Relaxed structures: La3LuCo4Sn2

Hydrostatic pressure was applied to La3LuCo4Sn2. The atoms and the lattice relaxed at each pressure.

La3LuCo4Sn2 (Amm2), spin-polarized, relaxed in BEEF-vdW (VASP) (doubtful):
{"group": "Amm2", "cell": {"a": 4.048, "b": 10.381, "c": 10.418}, "sites": [["Co", "2b", 0.5, 0, 0.104], ["Co", "2b", 0.5, 0, 0.8789], ["Co", "4e", 0.5, 0.1096, 0.5112], ["La", "2a", 0, 0, 0.3196], ["La", "4d", 0, 0.1836, 0.9993], ["Lu", "2a", 0, 0, 0.6807], ["Sn", "4e", 0.5, 0.2406, 0.7479]]}

La3LuCo4Sn2 (Amm2), spin-polarized, relaxed in r2SCAN (VASP) (doubtful):
{"group": "Amm2", "cell": {"a": 3.812, "b": 10.799, "c": 10.846}, "sites": [["Co", "2b", 0.5, 0, 0.0969], ["Co", "2b", 0.5, 0, 0.8829], ["Co", "4e", 0.5, 0.1036, 0.5157], ["La", "2a", 0, 0, 0.3195], ["La", "4d", 0, 0.1848, 0.9978], ["Lu", "2a", 0, 0, 0.6836], ["Sn", "4e", 0.5, 0.2375, 0.7451]]}

La3LuCo4Sn2 (Amm2), at 1.5 GPa, spin-polarized, relaxed in PBEsol (VASP):
{"group": "Amm2", "cell": {"a": 3.946, "b": 9.948, "c": 10.123}, "sites": [["Co", "2b", 0.5, 0, 0.1141], ["Co", "2b", 0.5, 0, 0.8855], ["Co", "4e", 0.5, 0.112, 0.507], ["La", "2a", 0, 0, 0.3168], ["La", "4d", 0, 0.1835, 0.9984], ["Lu", "2a", 0, 0, 0.6796], ["Sn", "4e", 0.5, 0.2393, 0.7466]]}

La3LuCo4Sn2 (Amm2), at 1.5 GPa, spin-polarized, relaxed in BEEF-vdW (VASP) (doubtful):
{"group": "Amm2", "cell": {"a": 4.023, "b": 10.281, "c": 10.345}, "sites": [["Co", "2b", 0.5, 0, 0.1071], ["Co", "2b", 0.5, 0, 0.8797], ["Co", "4e", 0.5, 0.1107, 0.51], ["La", "2a", 0, 0, 0.3189], ["La", "4d", 0, 0.1835, 0.9991], ["Lu", "2a", 0, 0, 0.6806], ["Sn", "4e", 0.5, 0.2409, 0.7477]]}

La3LuCo4Sn2 (Amm2), at 3 GPa, spin-polarized, relaxed in PBEsol (VASP):
{"group": "Amm2", "cell": {"a": 3.922, "b": 9.886, "c": 10.081}, "sites": [["Co", "2b", 0.5, 0, 0.1163], ["Co", "2b", 0.5, 0, 0.886], ["Co", "4e", 0.5, 0.1128, 0.5062], ["La", "2a", 0, 0, 0.3166], ["La", "4d", 0, 0.1832, 0.9982], ["Lu", "2a", 0, 0, 0.6793], ["Sn", "4e", 0.5, 0.2393, 0.7465]]}

La3LuCo4Sn2 (Amm2), at 3 GPa, spin-polarized, relaxed in BEEF-vdW (VASP) (doubtful):
{"group": "Amm2", "cell": {"a": 3.998, "b": 10.191, "c": 10.282}, "sites": [["Co", "2b", 0.5, 0, 0.1095], ["Co", "2b", 0.5, 0, 0.8799], ["Co", "4e", 0.5, 0.1117, 0.509], ["La", "2a", 0, 0, 0.3186], ["La", "4d", 0, 0.1836, 0.9991], ["Lu", "2a", 0, 0, 0.6806], ["Sn", "4e", 0.5, 0.2411, 0.7477]]}

La3LuCo4Sn2 (Amm2), at 4.5 GPa, spin-polarized, relaxed in PBEsol (VASP):
{"group": "Amm2", "cell": {"a": 3.898, "b": 9.83, "c": 10.044}, "sites": [["Co", "2b", 0.5, 0, 0.1183], ["Co", "2b", 0.5, 0, 0.8864], ["Co", "4e", 0.5, 0.1136, 0.5055], ["La", "2a", 0, 0, 0.3165], ["La", "4d", 0, 0.1828, 0.998], ["Lu", "2a", 0, 0, 0.679], ["Sn", "4e", 0.5, 0.2393, 0.7463]]}

La3LuCo4Sn2 (Amm2), at 4.5 GPa, spin-polarized, relaxed in BEEF-vdW (VASP):
{"group": "Amm2", "cell": {"a": 3.973, "b": 10.117, "c": 10.231}, "sites": [["Co", "2b", 0.5, 0, 0.1117], ["Co", "2b", 0.5, 0, 0.8804], ["Co", "4e", 0.5, 0.1125, 0.5081], ["La", "2a", 0, 0, 0.3183], ["La", "4d", 0, 0.1834, 0.999], ["Lu", "2a", 0, 0, 0.6803], ["Sn", "4e", 0.5, 0.2411, 0.7475]]}

La3LuCo4Sn2 (Amm2), at 4.5 GPa, spin-polarized, relaxed in r2SCAN (VASP) (doubtful):
{"group": "Amm2", "cell": {"a": 3.786, "b": 10.429, "c": 10.569}, "sites": [["Co", "2b", 0.5, 0, 0.103], ["Co", "2b", 0.5, 0, 0.8811], ["Co", "4e", 0.5, 0.1076, 0.5127], ["La", "2a", 0, 0, 0.3188], ["La", "4d", 0, 0.1842, 0.9983], ["Lu", "2a", 0, 0, 0.6826], ["Sn", "4e", 0.5, 0.2391, 0.7463]]}
